Relaxed structures: Ba2UMnO6

In Ba2UMnO6, one U atom in 4 was replaced by Ta or W. All runs used one cell of 40 atoms, in which the atoms and the lattice relaxed.

Ba2UMnO6 (Fm-3m), spin-polarized, relaxed in PBEsol+U (our DFT code):
{"group": "Fm-3m", "cell": {"a": 8.455}, "sites": [["Ba", "8c", 0.25, 0.25, 0.25], ["Mn", "4a", 0, 0, 0], ["O", "24e", 0, 0, 0.2542], ["U", "4b", 0, 0, 0.5]]}

Ba2UMnO6 (Fm-3m), spin-polarized, relaxed in SOGGA (VASP):
{"group": "Fm-3m", "cell": {"a": 8.343}, "sites": [["Ba", "8c", 0.25, 0.25, 0.25], ["Mn", "4a", 0, 0, 0], ["O", "24e", 0, 0, 0.2499], ["U", "4b", 0, 0, 0.5]]}

Ta substituting for U in Ba2UMnO6 (Fm-3m), 1 in 4, spin-polarized, relaxed in PBEsol (our DFT code):
{"group": "Pm-3m", "cell": {"a": 8.255}, "sites": [["Ba", "8g", 0.258, 0.258, 0.258], ["Mn", "1a", 0, 0, 0], ["Mn", "3c", 0, 0.5, 0.5], ["O", "6e", 0, 0, 0.2535], ["O", "6f", 0.2596, 0.5, 0.5], ["O", "12h", 0, 0.2628, 0.5], ["Ta", "1b", 0.5, 0.5, 0.5], ["U", "3d", 0, 0, 0.5]]}

Ta substituting for U in Ba2UMnO6 (Fm-3m), 1 in 4, spin-polarized, relaxed in SOGGA (VASP):
{"group": "Pm-3m", "cell": {"a": 8.268}, "sites": [["Ba", "8g", 0.257, 0.257, 0.257], ["Mn", "1a", 0, 0, 0], ["Mn", "3c", 0, 0.5, 0.5], ["O", "6e", 0, 0, 0.2513], ["O", "6f", 0.2587, 0.5, 0.5], ["O", "12h", 0, 0.254, 0.5], ["Ta", "1b", 0.5, 0.5, 0.5], ["U", "3d", 0, 0, 0.5]]}

W substituting for U in Ba2UMnO6 (Fm-3m), 1 in 4, spin-polarized, relaxed in PBEsol (our DFT code):
{"group": "Pm-3m", "cell": {"a": 8.268}, "sites": [["Ba", "8g", 0.255, 0.255, 0.255], ["Mn", "1a", 0, 0, 0], ["Mn", "3c", 0, 0.5, 0.5], ["O", "6e", 0, 0, 0.252], ["O", "6f", 0.2674, 0.5, 0.5], ["O", "12h", 0, 0.2631, 0.5], ["U", "3d", 0, 0, 0.5], ["W", "1b", 0.5, 0.5, 0.5]]}

W substituting for U in Ba2UMnO6 (Fm-3m), 1 in 4, spin-polarized, relaxed in PBEsol+U (our DFT code):
{"group": "Pm-3m", "cell": {"a": 8.319}, "sites": [["Ba", "8g", 0.256, 0.256, 0.256], ["Mn", "1a", 0, 0, 0], ["Mn", "3c", 0, 0.5, 0.5], ["O", "6e", 0, 0, 0.2556], ["O", "6f", 0.269, 0.5, 0.5], ["O", "12h", 0, 0.2646, 0.5], ["U", "3d", 0, 0, 0.5], ["W", "1b", 0.5, 0.5, 0.5]]}

W substituting for U in Ba2UMnO6 (Fm-3m), 1 in 4, spin-polarized, relaxed in SOGGA (VASP):
{"group": "Pm-3m", "cell": {"a": 8.282}, "sites": [["Ba", "8g", 0.2547, 0.2547, 0.2547], ["Mn", "1a", 0, 0, 0], ["Mn", "3c", 0, 0.5, 0.5], ["O", "6e", 0, 0, 0.2511], ["O", "6f", 0.2667, 0.5, 0.5], ["O", "12h", 0, 0.2551, 0.5], ["U", "3d", 0, 0, 0.5], ["W", "1b", 0.5, 0.5, 0.5]]}
